Relaxed structures: ZnS

Superlattices of ZnS and ZnSe were built with (001) interfaces. Each has n planes of S and then n of Se, and n was varied. Each stands free: its atoms and lattice relaxed, so the two kinds of layer share one in-plane lattice. The two pure crystals are given unstrained, in the same structure.

ZnS (F-43m), relaxed in HSE06 (our DFT code):
{"group": "F-43m", "cell": {"a": 5.425}, "sites": [["S", "4c", 0.25, 0.25, 0.25], ["Zn", "4a", 0, 0, 0]]}

ZnS (F-43m), relaxed in PBEsol+D3(BJ) (GPAW):
{"group": "F-43m", "cell": {"a": 5.306}, "sites": [["S", "4c", 0.25, 0.25, 0.25], ["Zn", "4a", 0, 0, 0]]}

ZnS (F-43m), relaxed in r2SCAN+D3(BJ) (our DFT code):
{"group": "F-43m", "cell": {"a": 5.362}, "sites": [["S", "4c", 0.25, 0.25, 0.25], ["Zn", "4a", 0, 0, 0]]}

Zn2SeS (P-4m2), 1 + 1 superlattice, relaxed in HSE06 (our DFT code):
{"group": "P-4m2", "cell": {"a": 3.934, "c": 5.561}, "sites": [["S", "1c", 0.5, 0.5, 0.5], ["Se", "1a", 0, 0, 0], ["Zn", "2g", 0, 0.5, 0.2626]]}

Zn2SeS (P-4m2), 1 + 1 superlattice, relaxed in PBEsol (our DFT code):
{"group": "P-4m2", "cell": {"a": 3.886, "c": 5.493}, "sites": [["S", "1c", 0.5, 0.5, 0.5], ["Se", "1a", 0, 0, 0], ["Zn", "2g", 0, 0.5, 0.2633]]}

Zn2SeS (P-4m2), 1 + 1 superlattice, relaxed in PBEsol+D3(BJ) (GPAW):
{"group": "P-4m2", "cell": {"a": 3.847, "c": 5.436}, "sites": [["S", "1c", 0.5, 0.5, 0.5], ["Se", "1a", 0, 0, 0], ["Zn", "2g", 0, 0.5, 0.2635]]}

Zn2SeS (P-4m2), 1 + 1 superlattice, relaxed in r2SCAN+D3(BJ) (our DFT code):
{"group": "P-4m2", "cell": {"a": 3.888, "c": 5.495}, "sites": [["S", "1c", 0.5, 0.5, 0.5], ["Se", "1a", 0, 0, 0], ["Zn", "2g", 0, 0.5, 0.2631]]}

Zn2SeS (P-4m2), 2 + 2 superlattice, relaxed in HSE06 (our DFT code):
{"group": "P-4m2", "cell": {"a": 3.936, "c": 11.11}, "sites": [["S", "2g", 0, 0.5, 0.6184], ["Se", "2g", 0, 0.5, 0.1315], ["Zn", "1b", 0.5, 0.5, 0], ["Zn", "1c", 0.5, 0.5, 0.5], ["Zn", "2e", 0, 0, 0.2631]]}

Zn2SeS (P-4m2), 2 + 2 superlattice, relaxed in PBEsol (our DFT code):
{"group": "P-4m2", "cell": {"a": 3.889, "c": 10.972}, "sites": [["S", "2g", 0, 0.5, 0.6182], ["Se", "2g", 0, 0.5, 0.1317], ["Zn", "1b", 0.5, 0.5, 0], ["Zn", "1c", 0.5, 0.5, 0.5], ["Zn", "2e", 0, 0, 0.2637]]}

Zn2SeS (P-4m2), 2 + 2 superlattice, relaxed in r2SCAN+D3(BJ) (our DFT code):
{"group": "P-4m2", "cell": {"a": 3.891, "c": 10.977}, "sites": [["S", "2g", 0, 0.5, 0.6183], ["Se", "2g", 0, 0.5, 0.1316], ["Zn", "1b", 0.5, 0.5, 0], ["Zn", "1c", 0.5, 0.5, 0.5], ["Zn", "2e", 0, 0, 0.2635]]}

Zn2SeS (P-4m2), 3 + 3 superlattice, relaxed in HSE06 (our DFT code):
{"group": "P-4m2", "cell": {"a": 3.936, "c": 16.661}, "sites": [["S", "1d", 0, 0, 0.5], ["S", "2f", 0.5, 0.5, 0.3422], ["Se", "1b", 0.5, 0.5, 0], ["Se", "2e", 0, 0, 0.1755], ["Zn", "2g", 0, 0.5, 0.2632], ["Zn", "2g", 0, 0.5, 0.5788], ["Zn", "2g", 0, 0.5, 0.9122]]}

Zn2SeS (P-4m2), 3 + 3 superlattice, relaxed in PBEsol (our DFT code):
{"group": "P-4m2", "cell": {"a": 3.889, "c": 16.454}, "sites": [["S", "1d", 0, 0, 0.5], ["S", "2f", 0.5, 0.5, 0.3425], ["Se", "1b", 0.5, 0.5, 0], ["Se", "2e", 0, 0, 0.1758], ["Zn", "2g", 0, 0.5, 0.2637], ["Zn", "2g", 0, 0.5, 0.5787], ["Zn", "2g", 0, 0.5, 0.912]]}

Zn2SeS (P-4m2), 3 + 3 superlattice, relaxed in r2SCAN+D3(BJ) (our DFT code):
{"group": "P-4m2", "cell": {"a": 3.891, "c": 16.461}, "sites": [["S", "1d", 0, 0, 0.5], ["S", "2f", 0.5, 0.5, 0.3424], ["Se", "1b", 0.5, 0.5, 0], ["Se", "2e", 0, 0, 0.1757], ["Zn", "2g", 0, 0.5, 0.2636], ["Zn", "2g", 0, 0.5, 0.5787], ["Zn", "2g", 0, 0.5, 0.9121]]}

Zn2SeS (P-4m2), 4 + 4 superlattice, relaxed in HSE06 (our DFT code):
{"group": "P-4m2", "cell": {"a": 3.937, "c": 22.213}, "sites": [["S", "2g", 0, 0.5, 0.4409], ["S", "2g", 0, 0.5, 0.6775], ["Se", "2g", 0, 0.5, 0.1974], ["Se", "2g", 0, 0.5, 0.9342], ["Zn", "1a", 0, 0, 0], ["Zn", "1d", 0, 0, 0.5], ["Zn", "2e", 0, 0, 0.2633], ["Zn", "2f", 0.5, 0.5, 0.1317], ["Zn", "2f", 0.5, 0.5, 0.3818]]}

Zn2SeS (P-4m2), 4 + 4 superlattice, relaxed in PBEsol (our DFT code):
{"group": "P-4m2", "cell": {"a": 3.889, "c": 21.937}, "sites": [["S", "2g", 0, 0.5, 0.441], ["S", "2g", 0, 0.5, 0.6771], ["Se", "2g", 0, 0.5, 0.1978], ["Se", "2g", 0, 0.5, 0.934], ["Zn", "1a", 0, 0, 0], ["Zn", "1d", 0, 0, 0.5], ["Zn", "2e", 0, 0, 0.2638], ["Zn", "2f", 0.5, 0.5, 0.1319], ["Zn", "2f", 0.5, 0.5, 0.382]]}

Zn2SeS (P-4m2), 4 + 4 superlattice, relaxed in r2SCAN+D3(BJ) (our DFT code):
{"group": "P-4m2", "cell": {"a": 3.892, "c": 21.945}, "sites": [["S", "2g", 0, 0.5, 0.441], ["S", "2g", 0, 0.5, 0.6772], ["Se", "2g", 0, 0.5, 0.1977], ["Se", "2g", 0, 0.5, 0.9341], ["Zn", "1a", 0, 0, 0], ["Zn", "1d", 0, 0, 0.5], ["Zn", "2e", 0, 0, 0.2636], ["Zn", "2f", 0.5, 0.5, 0.1319], ["Zn", "2f", 0.5, 0.5, 0.3819]]}

ZnSe (F-43m), relaxed in HSE06 (our DFT code):
{"group": "F-43m", "cell": {"a": 5.701}, "sites": [["Se", "4c", 0.25, 0.25, 0.25], ["Zn", "4a", 0, 0, 0]]}

ZnSe (F-43m), relaxed in PBEsol+D3(BJ) (GPAW):
{"group": "F-43m", "cell": {"a": 5.573}, "sites": [["Se", "4c", 0.25, 0.25, 0.25], ["Zn", "4a", 0, 0, 0]]}
